Relaxed structures: GaAlBi2

Films of GaAlBi2 with (11-20) faces were cut to different thicknesses. Each has the bulk's composition, and bare surfaces. The in-plane lattice was held at the bulk's, and all atoms relaxed.

The (11-20) surface of GaAlBi2 (P3m1), 4.5 Å film, relaxed in PBEsol:
8
Lattice="7.3569 0 0 0 7.7456 0 0 0 15.2358" pbc="T T F"
Bi 1.061 4.004 6.212
Bi 4.75 6.304 6.175
Ga 7.211 6.186 7.311
Al 3.531 4.161 7.359
Al 3.531 0.288 7.876
Ga 7.211 2.313 7.925
Bi 1.061 0.131 9.024
Bi 4.75 2.431 9.061

The (11-20) surface of GaAlBi2 (P3m1), 6.7 Å film, relaxed in PBEsol:
12
Lattice="7.3569 0 0 0 7.7456 0 0 0 17.4716" pbc="T T F"
Bi 4.63 6.601 6.23
Bi 0.947 3.727 6.252
Ga 7.17 6.07 7.03
Al 3.495 4.281 7.091
Bi 1.047 0.103 8.736
Bi 4.754 2.453 8.736
Ga 0.178 2.831 8.736
Al 3.838 7.474 8.736
Al 3.495 4.281 10.381
Ga 7.17 6.07 10.441
Bi 0.947 3.727 11.219
Bi 4.63 6.601 11.242

The (11-20) surface of GaAlBi2 (P3m1), 8.9 Å film, relaxed in PBEsol:
16
Lattice="7.3569 0 0 0 7.7456 0 0 0 19.7074" pbc="T T F"
Bi 4.611 6.556 6.199
Bi 0.935 3.761 6.289
Ga 7.116 6.053 7.1
Al 3.449 4.316 7.191
Al 3.798 7.591 8.619
Bi 1.018 0.084 8.731
Ga 0.115 2.718 8.689
Bi 4.708 2.486 8.784
Bi 4.708 6.359 10.924
Bi 1.018 3.956 10.976
Ga 0.115 6.59 11.018
Al 3.798 3.718 11.089
Al 3.449 0.443 12.516
Ga 7.116 2.18 12.607
Bi 0.935 7.634 13.418
Bi 4.611 2.684 13.508

The (11-20) surface of GaAlBi2 (P3m1), 11.2 Å film, relaxed in PBEsol:
20
Lattice="7.3569 0 0 0 7.7456 0 0 0 21.9431" pbc="T T F"
Bi 4.597 6.58 6.242
Bi 0.912 3.761 6.292
Ga 7.105 6.054 7.109
Al 3.429 4.322 7.17
Bi 0.993 0.085 8.745
Bi 4.689 2.479 8.726
Ga 0.082 2.712 8.679
Al 3.762 7.598 8.656
Al 3.788 3.802 10.972
Bi 1.006 3.895 10.972
Bi 4.679 6.415 10.972
Ga 0.083 6.487 10.972
Bi 0.993 0.085 13.199
Bi 4.689 2.479 13.217
Ga 0.082 2.712 13.264
Al 3.762 7.598 13.287
Al 3.429 4.322 14.773
Ga 7.105 6.054 14.834
Bi 0.912 3.761 15.651
Bi 4.597 6.58 15.701
